Relaxed structures: SnSi5C6

Biaxial strain was applied to SnSi5C6 in the (001) plane. Positive strain is tensile. Indices refer to the conventional cell of the ordered crystal (Cm). The atoms and the rest of the lattice relaxed, so that the only stress is the imposed one.

SnSi5C6 (Cm), -1% biaxial strain in the (001) plane, relaxed in PBE (VASP):
{"group": "Cm", "cell": {"a": 5.451, "b": 9.441, "c": 5.503, "beta": 109.22}, "sites": [["C", "2a", 0.1591, 0, 0.4648], ["C", "2a", 0.2005, 0.5, 0.0109], ["C", "4b", 0.1532, 0.1848, 0.0095], ["C", "4b", 0.1677, 0.3349, 0.5041], ["Si", "2a", 0.2943, 0.5, 0.3725], ["Si", "4b", 0.2902, 0.1709, 0.3728], ["Si", "4b", 0.2918, 0.3343, 0.8775], ["Sn", "2a", 0.2903, 0, 0.874]]}

SnSi5C6 (Cm), -2% biaxial strain in the (001) plane, relaxed in PBE (VASP):
{"group": "Cm", "cell": {"a": 5.396, "b": 9.346, "c": 5.51, "beta": 109.0}, "sites": [["C", "2a", 0.159, 0, 0.4646], ["C", "2a", 0.2004, 0.5, 0.0118], ["C", "4b", 0.1537, 0.1847, 0.0104], ["C", "4b", 0.168, 0.3349, 0.5049], ["Si", "2a", 0.2934, 0.5, 0.3719], ["Si", "4b", 0.2904, 0.171, 0.3723], ["Si", "4b", 0.2918, 0.3344, 0.8773], ["Sn", "2a", 0.2894, 0, 0.8717]]}

SnSi5C6 (Cm), -3% biaxial strain in the (001) plane, relaxed in PBE (VASP):
{"group": "Cm", "cell": {"a": 5.341, "b": 9.25, "c": 5.518, "beta": 108.78}, "sites": [["C", "2a", 0.1588, 0, 0.4643], ["C", "2a", 0.2002, 0.5, 0.0127], ["C", "4b", 0.1543, 0.1846, 0.0115], ["C", "4b", 0.1684, 0.3348, 0.5059], ["Si", "2a", 0.2924, 0.5, 0.3713], ["Si", "4b", 0.2907, 0.1711, 0.3718], ["Si", "4b", 0.2918, 0.3344, 0.8771], ["Sn", "2a", 0.2883, 0, 0.8691]]}

SnSi5C6 (Cm), -3% biaxial strain in the (001) plane, other dimensions held, relaxed in PBE (VASP):
{"group": "Cm", "cell": {"a": 5.341, "b": 9.25, "c": 5.475, "beta": 108.89}, "sites": [["C", "2a", 0.159, 0, 0.4643], ["C", "2a", 0.2004, 0.5, 0.0123], ["C", "4b", 0.1538, 0.1848, 0.011], ["C", "4b", 0.1682, 0.3349, 0.5055], ["Si", "2a", 0.2929, 0.5, 0.3718], ["Si", "4b", 0.2907, 0.1711, 0.3722], ["Si", "4b", 0.2917, 0.3344, 0.8768], ["Sn", "2a", 0.2889, 0, 0.8707]]}
